Relaxed structures: In15Ga9Te12AsSe11

A second As atom was put on Se sites at different distances from the first, in As-doped In5Ga3Te4Se4. All runs used one cell of 48 atoms, in which the atoms and the lattice relaxed.

In15Ga9Te12AsSe11 (P31m), spin-polarized, relaxed in r2SCAN+D3(BJ):
{"group": "P31m", "cell": {"a": 7.066, "c": 33.927}, "sites": [["As", "1a", 0, 0, 0.4533], ["Ga", "1a", 0, 0, 0.1751], ["Ga", "1a", 0, 0, 0.6551], ["Ga", "2b", "1/3", "2/3", 0.1751], ["Ga", "2b", "1/3", "2/3", 0.655], ["Ga", "3c", 0, 0.3227, 0.4238], ["In", "1a", 0, 0, 0.0982], ["In", "1a", 0, 0, 0.5781], ["In", "2b", "1/3", "2/3", 0.0982], ["In", "2b", "1/3", "2/3", 0.5779], ["In", "3c", 0, 0.3333, 0.9084], ["In", "3c", 0, 0.3333, 0.8266], ["In", "3c", 0, 0.3342, 0.3463], ["Se", "1a", 0, 0, 0.7902], ["Se", "2b", "1/3", "2/3", 0.4495], ["Se", "2b", "1/3", "2/3", 0.7902], ["Se", "3c", 0, 0.3328, 0.5421], ["Se", "3c", 0, 0.3334, 0.2049], ["Te", "1a", 0, 0, 0.3023], ["Te", "1a", 0, 0, 0.9527], ["Te", "2b", "1/3", "2/3", 0.302], ["Te", "2b", "1/3", "2/3", 0.9527], ["Te", "3c", 0, 0.3333, 0.0539], ["Te", "3c", 0, 0.3335, 0.692]]}

In15Ga9Te12AsSe11 (P31m), spin-polarized, relaxed in rVV10:
{"group": "P31m", "cell": {"a": 7.238, "c": 33.795}, "sites": [["As", "1a", 0, 0, 0.4554], ["Ga", "1a", 0, 0, 0.1758], ["Ga", "1a", 0, 0, 0.6569], ["Ga", "2b", "1/3", "2/3", 0.1758], ["Ga", "2b", "1/3", "2/3", 0.6564], ["Ga", "3c", 0, 0.3216, 0.4245], ["In", "1a", 0, 0, 0.0968], ["In", "1a", 0, 0, 0.5781], ["In", "2b", "1/3", "2/3", 0.0968], ["In", "2b", "1/3", "2/3", 0.5774], ["In", "3c", 0, 0.3333, 0.9095], ["In", "3c", 0, 0.3333, 0.8258], ["In", "3c", 0, 0.3346, 0.3449], ["Se", "1a", 0, 0, 0.7887], ["Se", "2b", "1/3", "2/3", 0.4505], ["Se", "2b", "1/3", "2/3", 0.7887], ["Se", "3c", 0, 0.3319, 0.5408], ["Se", "3c", 0, 0.3334, 0.2062], ["Te", "1a", 0, 0, 0.3004], ["Te", "1a", 0, 0, 0.9546], ["Te", "2b", "1/3", "2/3", 0.2999], ["Te", "2b", "1/3", "2/3", 0.9545], ["Te", "3c", 0, 0.3333, 0.0518], ["Te", "3c", 0, 0.3339, 0.6943]]}

In15Ga9Te12AsSe11 (P31m), spin-polarized, relaxed in r2SCAN+rVV10:
{"group": "P31m", "cell": {"a": 7.061, "c": 33.886}, "sites": [["As", "1a", 0, 0, 0.4534], ["Ga", "1a", 0, 0, 0.1752], ["Ga", "1a", 0, 0, 0.6552], ["Ga", "2b", "1/3", "2/3", 0.1752], ["Ga", "2b", "1/3", "2/3", 0.6551], ["Ga", "3c", 0, 0.3228, 0.4238], ["In", "1a", 0, 0, 0.0981], ["In", "1a", 0, 0, 0.5781], ["In", "2b", "1/3", "2/3", 0.0981], ["In", "2b", "1/3", "2/3", 0.5779], ["In", "3c", 0, 0.3333, 0.9085], ["In", "3c", 0, 0.3333, 0.8266], ["In", "3c", 0, 0.3344, 0.3462], ["Se", "1a", 0, 0, 0.79], ["Se", "2b", "1/3", "2/3", 0.4497], ["Se", "2b", "1/3", "2/3", 0.79], ["Se", "3c", 0, 0.3328, 0.5419], ["Se", "3c", 0, 0.3334, 0.2051], ["Te", "1a", 0, 0, 0.3021], ["Te", "1a", 0, 0, 0.953], ["Te", "2b", "1/3", "2/3", 0.3016], ["Te", "2b", "1/3", "2/3", 0.953], ["Te", "3c", 0, 0.3333, 0.0537], ["Te", "3c", 0, 0.3335, 0.6923]]}

In15Ga9Te12As2Se10 (Cm), close pair, relaxed in r2SCAN+D3(BJ) (doubtful: the cells may differ in a second way, such as a distortion that only some of them made, so their differences needn't come from the stated change):
{"group": "Cm", "cell": {"a": 7.084, "b": 12.29, "c": 33.698, "beta": 92.25}, "sites": [["As", "2a", 0.069, 0.5, 0.5337], ["As", "2a", 0.4296, 0, 0.4602], ["Ga", "2a", 0.2304, 0.5, 0.4237], ["Ga", "2a", 0.2773, 0, 0.6552], ["Ga", "2a", 0.3654, 0, 0.1759], ["Ga", "4b", 0.2468, 0.162, 0.4286], ["Ga", "4b", 0.2642, 0.3393, 0.6513], ["Ga", "4b", 0.365, 0.3334, 0.1759], ["In", "2a", 0.1348, 0.5, 0.8249], ["In", "2a", 0.15, 0.5, 0.9074], ["In", "2a", 0.2224, 0.5, 0.3467], ["In", "2a", 0.276, 0, 0.5786], ["In", "2a", 0.3507, 0, 0.0984], ["In", "4b", 0.1354, 0.1665, 0.8251], ["In", "4b", 0.1507, 0.1664, 0.9076], ["In", "4b", 0.2358, 0.1604, 0.3504], ["In", "4b", 0.2521, 0.34, 0.5727], ["In", "4b", 0.3501, 0.3336, 0.0984], ["Se", "2a", 0.2046, 0.5, 0.2059], ["Se", "2a", 0.2942, 0, 0.7885], ["Se", "4b", 0.0939, 0.163, 0.5439], ["Se", "4b", 0.2038, 0.1669, 0.2057], ["Se", "4b", 0.2951, 0.333, 0.7888], ["Se", "4b", 0.4059, 0.3354, 0.4512], ["Te", "2a", 0.1146, 0.5, 0.6928], ["Te", "2a", 0.1755, 0.5, 0.0539], ["Te", "2a", 0.3254, 0, 0.9521], ["Te", "2a", 0.3838, 0, 0.3017], ["Te", "4b", 0.1069, 0.1696, 0.6879], ["Te", "4b", 0.1757, 0.1666, 0.0541], ["Te", "4b", 0.325, 0.3335, 0.9519], ["Te", "4b", 0.3919, 0.33, 0.3067]]}

In15Ga9Te12As2Se10 (Cm), close pair, relaxed in rVV10 (doubtful: the cells may differ in a second way, such as a distortion that only some of them made, so their differences needn't come from the stated change):
{"group": "Cm", "cell": {"a": 7.248, "b": 12.573, "c": 33.674, "beta": 92.25}, "sites": [["As", "2a", 0.0752, 0.5, 0.5405], ["As", "2a", 0.4252, 0, 0.4651], ["Ga", "2a", 0.1378, 0.5, 0.8239], ["Ga", "2a", 0.2205, 0.5, 0.3422], ["Ga", "2a", 0.2738, 0, 0.5774], ["Ga", "4b", 0.1382, 0.1665, 0.8239], ["Ga", "4b", 0.2297, 0.162, 0.3462], ["Ga", "4b", 0.2585, 0.3373, 0.5721], ["In", "2a", 0.1513, 0.5, 0.9032], ["In", "2a", 0.2209, 0.5, 0.4205], ["In", "2a", 0.2796, 0, 0.6562], ["In", "2a", 0.3477, 0, 0.091], ["In", "2a", 0.3621, 0, 0.1752], ["In", "4b", 0.1522, 0.1664, 0.9032], ["In", "4b", 0.242, 0.1613, 0.4266], ["In", "4b", 0.2705, 0.3381, 0.6522], ["In", "4b", 0.347, 0.3335, 0.0909], ["In", "4b", 0.3618, 0.3335, 0.175], ["Se", "2a", 0.2027, 0.5, 0.2123], ["Se", "2a", 0.2985, 0, 0.7931], ["Se", "4b", 0.0992, 0.1642, 0.5485], ["Se", "4b", 0.2019, 0.1669, 0.2121], ["Se", "4b", 0.2993, 0.3331, 0.7934], ["Se", "4b", 0.4014, 0.3373, 0.4566], ["Te", "2a", 0.121, 0.5, 0.7008], ["Te", "2a", 0.1725, 0.5, 0.0457], ["Te", "2a", 0.3265, 0, 0.9483], ["Te", "2a", 0.3808, 0, 0.3046], ["Te", "4b", 0.1129, 0.1701, 0.6971], ["Te", "4b", 0.1727, 0.1666, 0.0459], ["Te", "4b", 0.3265, 0.3333, 0.948], ["Te", "4b", 0.3883, 0.3303, 0.3083]]}

In15Ga9Te12As2Se10 (Cm), close pair, relaxed in r2SCAN+rVV10 (doubtful: the cells may differ in a second way, such as a distortion that only some of them made, so their differences needn't come from the stated change):
{"group": "Cm", "cell": {"a": 7.078, "b": 12.282, "c": 33.651, "beta": 92.18}, "sites": [["As", "2a", 0.0705, 0.5, 0.5336], ["As", "2a", 0.4281, 0, 0.4602], ["Ga", "2a", 0.229, 0.5, 0.4235], ["Ga", "2a", 0.2777, 0, 0.6555], ["Ga", "2a", 0.3653, 0, 0.1759], ["Ga", "4b", 0.2452, 0.1621, 0.4286], ["Ga", "4b", 0.2647, 0.3393, 0.6514], ["Ga", "4b", 0.3648, 0.3335, 0.1759], ["In", "2a", 0.1348, 0.5, 0.8249], ["In", "2a", 0.1498, 0.5, 0.9076], ["In", "2a", 0.2221, 0.5, 0.3464], ["In", "2a", 0.2777, 0, 0.5788], ["In", "2a", 0.3509, 0, 0.0983], ["In", "4b", 0.1354, 0.1665, 0.8252], ["In", "4b", 0.1506, 0.1664, 0.9077], ["In", "4b", 0.2353, 0.1604, 0.3502], ["In", "4b", 0.2535, 0.34, 0.5727], ["In", "4b", 0.3503, 0.3336, 0.0982], ["Se", "2a", 0.2043, 0.5, 0.2061], ["Se", "2a", 0.2943, 0, 0.7883], ["Se", "4b", 0.0957, 0.1628, 0.5438], ["Se", "4b", 0.2036, 0.1669, 0.2059], ["Se", "4b", 0.2954, 0.333, 0.7886], ["Se", "4b", 0.4042, 0.3355, 0.4514], ["Te", "2a", 0.115, 0.5, 0.6932], ["Te", "2a", 0.176, 0.5, 0.0536], ["Te", "2a", 0.325, 0, 0.9524], ["Te", "2a", 0.3834, 0, 0.3014], ["Te", "4b", 0.107, 0.1697, 0.6882], ["Te", "4b", 0.1762, 0.1666, 0.0538], ["Te", "4b", 0.3246, 0.3335, 0.9522], ["Te", "4b", 0.3918, 0.3299, 0.3063]]}

In15Ga9Te12As2Se10 (Cm), far pair, spin-polarized, relaxed in r2SCAN+D3(BJ):
{"group": "Cm", "cell": {"a": 7.072, "b": 12.249, "c": 33.666, "beta": 90.07}, "sites": [["As", "2a", 0.3343, 0, 0.5481], ["As", "2a", 0.4982, 0.5, 0.7921], ["Ga", "2a", 0.0119, 0, 0.5778], ["Ga", "2a", 0.3203, 0, 0.8223], ["Ga", "2a", 0.3336, 0, 0.3449], ["Ga", "4b", 0.3337, 0.3334, 0.345], ["Ga", "4b", 0.3379, 0.3392, 0.8225], ["Ga", "4b", 0.4948, 0.161, 0.5782], ["In", "2a", 0.0001, 0, 0.1722], ["In", "2a", 0.3333, 0, 0.9004], ["In", "2a", 0.3339, 0, 0.4225], ["In", "2a", 0.4996, 0.5, 0.6558], ["In", "2a", 0.4998, 0.5, 0.0897], ["In", "4b", 0.0001, 0.3333, 0.1722], ["In", "4b", 0.0011, 0.3329, 0.6566], ["In", "4b", 0.3322, 0.3329, 0.9005], ["In", "4b", 0.334, 0.3333, 0.4227], ["In", "4b", 0.4998, 0.1667, 0.0897], ["Se", "2a", 0.0013, 0, 0.4589], ["Se", "2a", 0.3337, 0, 0.2089], ["Se", "4b", 0.0006, 0.3336, 0.4589], ["Se", "4b", 0.3334, 0.3331, 0.5524], ["Se", "4b", 0.3336, 0.3333, 0.2089], ["Se", "4b", 0.4987, 0.1668, 0.7966], ["Te", "2a", 0.3323, 0, 0.7006], ["Te", "2a", 0.3328, 0, 0.0452], ["Te", "2a", 0.4996, 0.5, 0.945], ["Te", "2a", 0.5, 0.5, 0.3078], ["Te", "4b", 0.0002, 0.3333, 0.3079], ["Te", "4b", 0.3329, 0.3333, 0.0452], ["Te", "4b", 0.3352, 0.3344, 0.701], ["Te", "4b", 0.4994, 0.1666, 0.9452]]}

In15Ga9Te12As2Se10 (Cm), far pair, spin-polarized, relaxed in rVV10:
{"group": "Cm", "cell": {"a": 7.229, "b": 12.522, "c": 33.679, "beta": 90.05}, "sites": [["As", "2a", 0.3345, 0, 0.2096], ["As", "2a", 0.4992, 0.5, 0.4549], ["Ga", "2a", 0.0137, 0, 0.1776], ["Ga", "2a", 0.3205, 0, 0.4234], ["Ga", "2a", 0.4997, 0.5, 0.6568], ["Ga", "4b", 0.3393, 0.3395, 0.4231], ["Ga", "4b", 0.4944, 0.1601, 0.1774], ["Ga", "4b", 0.4996, 0.1666, 0.6564], ["In", "2a", 0.3332, 0, 0.8267], ["In", "2a", 0.3335, 0, 0.9107], ["In", "2a", 0.3349, 0, 0.3438], ["In", "2a", 0.4988, 0.5, 0.0977], ["In", "2a", 0.4994, 0.5, 0.5777], ["In", "4b", 0.0011, 0.3325, 0.0976], ["In", "4b", 0.3327, 0.3327, 0.3428], ["In", "4b", 0.3333, 0.3334, 0.8268], ["In", "4b", 0.3336, 0.3334, 0.9108], ["In", "4b", 0.4993, 0.1667, 0.5771], ["Se", "2a", 0.3314, 0, 0.5403], ["Se", "2a", 0.4996, 0.5, 0.7893], ["Se", "4b", 0.0002, 0.3331, 0.4494], ["Se", "4b", 0.3331, 0.3339, 0.5404], ["Se", "4b", 0.3342, 0.3333, 0.2039], ["Se", "4b", 0.4999, 0.1667, 0.7893], ["Te", "2a", 0.0006, 0, 0.956], ["Te", "2a", 0.002, 0, 0.2982], ["Te", "2a", 0.3334, 0, 0.0526], ["Te", "2a", 0.3335, 0, 0.6945], ["Te", "4b", 0.0004, 0.3334, 0.956], ["Te", "4b", 0.3329, 0.3331, 0.6945], ["Te", "4b", 0.3335, 0.3334, 0.052], ["Te", "4b", 0.4987, 0.1656, 0.2976]]}

In15Ga9Te12As2Se10 (Cm), far pair, spin-polarized, relaxed in r2SCAN+rVV10:
{"group": "Cm", "cell": {"a": 7.067, "b": 12.241, "c": 33.63, "beta": 90.07}, "sites": [["As", "2a", 0.3345, 0, 0.5479], ["As", "2a", 0.498, 0.5, 0.792], ["Ga", "2a", 0.0121, 0, 0.5778], ["Ga", "2a", 0.3201, 0, 0.8224], ["Ga", "2a", 0.3336, 0, 0.3448], ["Ga", "4b", 0.3337, 0.3334, 0.3449], ["Ga", "4b", 0.3376, 0.3392, 0.8225], ["Ga", "4b", 0.4951, 0.161, 0.5781], ["In", "2a", 0.0001, 0, 0.1723], ["In", "2a", 0.3331, 0, 0.9006], ["In", "2a", 0.334, 0, 0.4225], ["In", "2a", 0.4996, 0.5, 0.6558], ["In", "2a", 0.4997, 0.5, 0.0897], ["In", "4b", 0.0001, 0.3333, 0.1723], ["In", "4b", 0.0014, 0.3328, 0.6566], ["In", "4b", 0.3318, 0.3329, 0.9007], ["In", "4b", 0.3341, 0.3334, 0.4227], ["In", "4b", 0.4997, 0.1667, 0.0897], ["Se", "2a", 0.0014, 0, 0.4591], ["Se", "2a", 0.3337, 0, 0.2092], ["Se", "4b", 0.0007, 0.3336, 0.4591], ["Se", "4b", 0.3336, 0.3333, 0.2091], ["Se", "4b", 0.3337, 0.3331, 0.5521], ["Se", "4b", 0.4984, 0.1668, 0.7965], ["Te", "2a", 0, 0, 0.3075], ["Te", "2a", 0.3325, 0, 0.7008], ["Te", "2a", 0.3327, 0, 0.045], ["Te", "2a", 0.4993, 0.5, 0.9453], ["Te", "4b", 0.0002, 0.3333, 0.3076], ["Te", "4b", 0.3328, 0.3334, 0.045], ["Te", "4b", 0.3354, 0.3343, 0.7012], ["Te", "4b", 0.4991, 0.1666, 0.9456]]}
